Relaxed structures: Sn

The amount of Pb in Sn was varied, by putting it in place of one Sn atom in cells of 32, 16 and 8 atoms. In each cell the atoms and the lattice relaxed.

Sn (I4/mmm), relaxed in r2SCAN+rVV10:
{"group": "I4/mmm", "cell": {"a": 3.987, "c": 3.342}, "sites": [["Sn", "2a", 0, 0, 0]]}

Pb substituting for Sn in Sn (I4/mmm), 3.12% Pb, relaxed in r2SCAN:
{"group": "I4/mmm", "cell": {"a": 11.438, "c": 13.389}, "sites": [["Pb", "2a", 0, 0, 0], ["Sn", "2b", 0, 0, 0.5], ["Sn", "4c", 0, 0.5, 0], ["Sn", "4d", 0, 0.5, 0.25], ["Sn", "4e", 0, 0, 0.2506], ["Sn", "8f", 0.25, 0.25, 0.25], ["Sn", "8h", 0.2442, 0.2442, 0], ["Sn", "16n", 0, 0.2467, 0.3764], ["Sn", "16n", 0, 0.2571, 0.1305]]}

Pb substituting for Sn in Sn (I4/mmm), 3.12% Pb, relaxed in PBEsol:
{"group": "I4/mmm", "cell": {"a": 11.235, "c": 13.415}, "sites": [["Pb", "2b", 0, 0, 0.5], ["Sn", "2a", 0, 0, 0], ["Sn", "4c", 0, 0.5, 0], ["Sn", "4d", 0, 0.5, 0.25], ["Sn", "4e", 0, 0, 0.2495], ["Sn", "8f", 0.25, 0.25, 0.25], ["Sn", "8h", 0.2473, 0.2473, 0.5], ["Sn", "16n", 0, 0.2484, 0.1241], ["Sn", "16n", 0, 0.2548, 0.3721]]}

Pb substituting for Sn in Sn (I4/mmm), 3.12% Pb, relaxed in r2SCAN+rVV10:
{"group": "I4/mmm", "cell": {"a": 11.387, "c": 13.25}, "sites": [["Pb", "2b", 0, 0, 0.5], ["Sn", "2a", 0, 0, 0], ["Sn", "4c", 0, 0.5, 0], ["Sn", "4d", 0, 0.5, 0.25], ["Sn", "4e", 0, 0, 0.2489], ["Sn", "8f", 0.25, 0.25, 0.25], ["Sn", "8h", 0.2459, 0.2459, 0.5], ["Sn", "16n", 0, 0.2477, 0.1237], ["Sn", "16n", 0, 0.2561, 0.3709]]}

Pb substituting for Sn in Sn (I4/mmm), 6.25% Pb, relaxed in r2SCAN:
{"group": "I4/mmm", "cell": {"a": 8.083, "c": 13.506}, "sites": [["Pb", "2b", 0, 0, 0.5], ["Sn", "2a", 0, 0, 0], ["Sn", "4c", 0, 0.5, 0], ["Sn", "4d", 0, 0.5, 0.25], ["Sn", "4e", 0, 0, 0.2495], ["Sn", "16m", 0.2443, 0.2443, 0.1279]]}

Pb substituting for Sn in Sn (I4/mmm), 6.25% Pb, relaxed in PBEsol:
{"group": "I4/mmm", "cell": {"a": 7.954, "c": 13.491}, "sites": [["Pb", "2b", 0, 0, 0.5], ["Sn", "2a", 0, 0, 0], ["Sn", "4c", 0, 0.5, 0], ["Sn", "4d", 0, 0.5, 0.25], ["Sn", "4e", 0, 0, 0.2511], ["Sn", "16m", 0.2454, 0.2454, 0.1268]]}

Pb substituting for Sn in Sn (I4/mmm), 6.25% Pb, relaxed in r2SCAN+rVV10:
{"group": "I4/mmm", "cell": {"a": 8.003, "c": 13.502}, "sites": [["Pb", "2a", 0, 0, 0], ["Sn", "2b", 0, 0, 0.5], ["Sn", "4c", 0, 0.5, 0], ["Sn", "4d", 0, 0.5, 0.25], ["Sn", "4e", 0, 0, 0.2498], ["Sn", "16m", 0.2446, 0.2446, 0.3723]]}

Pb substituting for Sn in Sn (I4/mmm), 12.5% Pb, relaxed in r2SCAN:
{"group": "I4/mmm", "cell": {"a": 8.14, "c": 6.7}, "sites": [["Pb", "2b", 0, 0, 0.5], ["Sn", "2a", 0, 0, 0], ["Sn", "4c", 0, 0.5, 0], ["Sn", "8f", 0.25, 0.25, 0.25]]}

Pb substituting for Sn in Sn (I4/mmm), 12.5% Pb, relaxed in PBEsol:
{"group": "I4/mmm", "cell": {"a": 7.939, "c": 6.807}, "sites": [["Pb", "2b", 0, 0, 0.5], ["Sn", "2a", 0, 0, 0], ["Sn", "4c", 0, 0.5, 0], ["Sn", "8f", 0.25, 0.25, 0.25]]}

Pb substituting for Sn in Sn (I4/mmm), 12.5% Pb, relaxed in r2SCAN+rVV10:
{"group": "I4/mmm", "cell": {"a": 8.069, "c": 6.687}, "sites": [["Pb", "2a", 0, 0, 0], ["Sn", "2b", 0, 0, 0.5], ["Sn", "4c", 0, 0.5, 0], ["Sn", "8f", 0.25, 0.25, 0.25]]}
